Cubic KLaHfRuO6 from first principles

This crystal was derived from KLaHfTiO6 (F-43m) by replacing Ti by Ru.

Method
We optimised the atoms and lattice with plane-wave PBEsol in VASP, keeping the symmetry. For comparison we relaxed it with the machine-learned potential MACE-MPA-0.

Computing times, on virtual CPUs of a shared server
Method | k-points | One run
PBEsol (VASP) | 7×7×7 | 2.8 min on 2 CPUs
r2SCAN (VASP) | 7×7×7 | 7.7 min on 2 CPUs
MACE-MPA-0 | n/a | under 1 s on 1 CPU
One run is the wall time to compute the 10-atom cell from scratch, at fixed geometry with those k-points, plus any analysis of its bands, orbitals and charges, which differs between methods.

A machine-learned potential finds that this structure, once disturbed, distorts and gains at least 23 meV per atom. The density of states is a broadened average over interpolated bands, and can be 20% or more from the value at the Fermi level itself. PBEsol often misses the gap of magnetic compounds like this one. Bulk KLaHfRuO6 was computed with parallel spins. At its relaxed geometry under PBEsol, one antiparallel start ends about 70 meV per magnetic atom higher, and no other order was tried.

Structure
The crystal is cubic (F-43m). Its primitive cell in JSON:
{"lattice_angstrom": [[0.0, 3.9834, 3.9834], [3.9834, 0.0, 3.9834], [3.9834, 3.9834, 0.0]], "species": ["O", "O", "O", "O", "O", "O", "K", "Ru", "La", "Hf"], "fractional": [[0.7452, 0.2548, 0.2548], [0.2548, 0.7452, 0.7452], [0.2548, 0.7452, 0.2548], [0.7452, 0.2548, 0.7452], [0.2548, 0.2548, 0.7452], [0.7452, 0.7452, 0.2548], [0.75, 0.75, 0.75], [0.5, 0.5, 0.5], [0.25, 0.25, 0.25], [0.0, 0.0, 0.0]]}

Properties
Method | Formation energy (eV/atom) | Spin moment per atom (μB) | Volume per atom (Å³) | Density of states at E_F (states/eV per atom)
PBEsol | −2.555 | 0.20 | 12.64 | 0.27
MACE-MPA-0 | −2.589 | n/a | 13.20 | n/a

It has no band gap in PBEsol, and the states at the Fermi level are mainly Ru d and O p.

Stability
At 0 K, MACE-MPA-0 finds it unstable, with imaginary vibration at the zone centre (down to 176i cm⁻¹).